Relaxed structures: Ba2ZrNbO6

Hydrostatic pressure was applied to Ba2ZrNbO6. The atoms and the lattice relaxed at each pressure.

Ba2ZrNbO6 (Fm-3m), relaxed in PBEsol (our DFT code):
{"group": "Fm-3m", "cell": {"a": 8.251}, "sites": [["Ba", "8c", 0.25, 0.25, 0.25], ["Nb", "4b", 0, 0, 0.5], ["O", "24e", 0, 0, 0.2548], ["Zr", "4a", 0, 0, 0]]}

Ba2ZrNbO6 (Fm-3m), relaxed in optB88-vdW (VASP):
{"group": "Fm-3m", "cell": {"a": 8.323}, "sites": [["Ba", "8c", 0.25, 0.25, 0.25], ["Nb", "4b", 0, 0, 0.5], ["O", "24e", 0, 0, 0.2548], ["Zr", "4a", 0, 0, 0]]}

Ba2ZrNbO6 (Fm-3m), relaxed in TM (VASP):
{"group": "Fm-3m", "cell": {"a": 8.304}, "sites": [["Ba", "8c", 0.25, 0.25, 0.25], ["Nb", "4b", 0, 0, 0.5], ["O", "24e", 0, 0, 0.2548], ["Zr", "4a", 0, 0, 0]]}

Ba2ZrNbO6 (Fm-3m), relaxed in r2SCAN+SOC (our DFT code):
{"group": "Fm-3m", "cell": {"a": 8.303}, "sites": [["Ba", "8c", 0.25, 0.25, 0.25], ["Nb", "4b", 0, 0, 0.5], ["O", "24e", 0, 0, 0.2548], ["Zr", "4a", 0, 0, 0]]}

Ba2ZrNbO6 (Fm-3m), at 2 GPa, relaxed in r2SCAN (our DFT code):
{"group": "Fm-3m", "cell": {"a": 8.272}, "sites": [["Ba", "8c", 0.25, 0.25, 0.25], ["Nb", "4b", 0, 0, 0.5], ["O", "24e", 0, 0, 0.2548], ["Zr", "4a", 0, 0, 0]]}

Ba2ZrNbO6 (Fm-3m), at 2 GPa, relaxed in PBEsol (our DFT code):
{"group": "Fm-3m", "cell": {"a": 8.22}, "sites": [["Ba", "8c", 0.25, 0.25, 0.25], ["Nb", "4b", 0, 0, 0.5], ["O", "24e", 0, 0, 0.2548], ["Zr", "4a", 0, 0, 0]]}

Ba2ZrNbO6 (Fm-3m), at 2 GPa, relaxed in optB88-vdW (VASP):
{"group": "Fm-3m", "cell": {"a": 8.29}, "sites": [["Ba", "8c", 0.25, 0.25, 0.25], ["Nb", "4b", 0, 0, 0.5], ["O", "24e", 0, 0, 0.2547], ["Zr", "4a", 0, 0, 0]]}

Ba2ZrNbO6 (Fm-3m), at 2 GPa, relaxed in TM (VASP):
{"group": "Fm-3m", "cell": {"a": 8.272}, "sites": [["Ba", "8c", 0.25, 0.25, 0.25], ["Nb", "4b", 0, 0, 0.5], ["O", "24e", 0, 0, 0.2547], ["Zr", "4a", 0, 0, 0]]}

Ba2ZrNbO6 (Fm-3m), at 2 GPa, relaxed in r2SCAN+SOC (our DFT code):
{"group": "Fm-3m", "cell": {"a": 8.272}, "sites": [["Ba", "8c", 0.25, 0.25, 0.25], ["Nb", "4b", 0, 0, 0.5], ["O", "24e", 0, 0, 0.2548], ["Zr", "4a", 0, 0, 0]]}

Ba2ZrNbO6 (Fm-3m), at 4 GPa, relaxed in r2SCAN (our DFT code):
{"group": "Fm-3m", "cell": {"a": 8.242}, "sites": [["Ba", "8c", 0.25, 0.25, 0.25], ["Nb", "4b", 0, 0, 0.5], ["O", "24e", 0, 0, 0.2547], ["Zr", "4a", 0, 0, 0]]}

Ba2ZrNbO6 (Fm-3m), at 4 GPa, relaxed in PBEsol (our DFT code):
{"group": "Fm-3m", "cell": {"a": 8.191}, "sites": [["Ba", "8c", 0.25, 0.25, 0.25], ["Nb", "4b", 0, 0, 0.5], ["O", "24e", 0, 0, 0.2547], ["Zr", "4a", 0, 0, 0]]}

Ba2ZrNbO6 (Fm-3m), at 4 GPa, relaxed in optB88-vdW (VASP):
{"group": "Fm-3m", "cell": {"a": 8.259}, "sites": [["Ba", "8c", 0.25, 0.25, 0.25], ["Nb", "4b", 0, 0, 0.5], ["O", "24e", 0, 0, 0.2547], ["Zr", "4a", 0, 0, 0]]}

Ba2ZrNbO6 (Fm-3m), at 4 GPa, relaxed in TM (VASP):
{"group": "Fm-3m", "cell": {"a": 8.242}, "sites": [["Ba", "8c", 0.25, 0.25, 0.25], ["Nb", "4b", 0, 0, 0.5], ["O", "24e", 0, 0, 0.2547], ["Zr", "4a", 0, 0, 0]]}

Ba2ZrNbO6 (Fm-3m), at 4 GPa, relaxed in r2SCAN+SOC (our DFT code):
{"group": "Fm-3m", "cell": {"a": 8.242}, "sites": [["Ba", "8c", 0.25, 0.25, 0.25], ["Nb", "4b", 0, 0, 0.5], ["O", "24e", 0, 0, 0.2547], ["Zr", "4a", 0, 0, 0]]}

Ba2ZrNbO6 (Fm-3m), at 6 GPa, relaxed in r2SCAN (our DFT code):
{"group": "Fm-3m", "cell": {"a": 8.214}, "sites": [["Ba", "8c", 0.25, 0.25, 0.25], ["Nb", "4b", 0, 0, 0.5], ["O", "24e", 0, 0, 0.2547], ["Zr", "4a", 0, 0, 0]]}

Ba2ZrNbO6 (Fm-3m), at 6 GPa, relaxed in PBEsol (our DFT code):
{"group": "Fm-3m", "cell": {"a": 8.163}, "sites": [["Ba", "8c", 0.25, 0.25, 0.25], ["Nb", "4b", 0, 0, 0.5], ["O", "24e", 0, 0, 0.2546], ["Zr", "4a", 0, 0, 0]]}

Ba2ZrNbO6 (Fm-3m), at 6 GPa, relaxed in optB88-vdW (VASP):
{"group": "Fm-3m", "cell": {"a": 8.23}, "sites": [["Ba", "8c", 0.25, 0.25, 0.25], ["Nb", "4b", 0, 0, 0.5], ["O", "24e", 0, 0, 0.2546], ["Zr", "4a", 0, 0, 0]]}

Ba2ZrNbO6 (Fm-3m), at 6 GPa, relaxed in TM (VASP):
{"group": "Fm-3m", "cell": {"a": 8.213}, "sites": [["Ba", "8c", 0.25, 0.25, 0.25], ["Nb", "4b", 0, 0, 0.5], ["O", "24e", 0, 0, 0.2546], ["Zr", "4a", 0, 0, 0]]}

Ba2ZrNbO6 (Fm-3m), at 6 GPa, relaxed in r2SCAN+SOC (our DFT code):
{"group": "Fm-3m", "cell": {"a": 8.214}, "sites": [["Ba", "8c", 0.25, 0.25, 0.25], ["Nb", "4b", 0, 0, 0.5], ["O", "24e", 0, 0, 0.2547], ["Zr", "4a", 0, 0, 0]]}
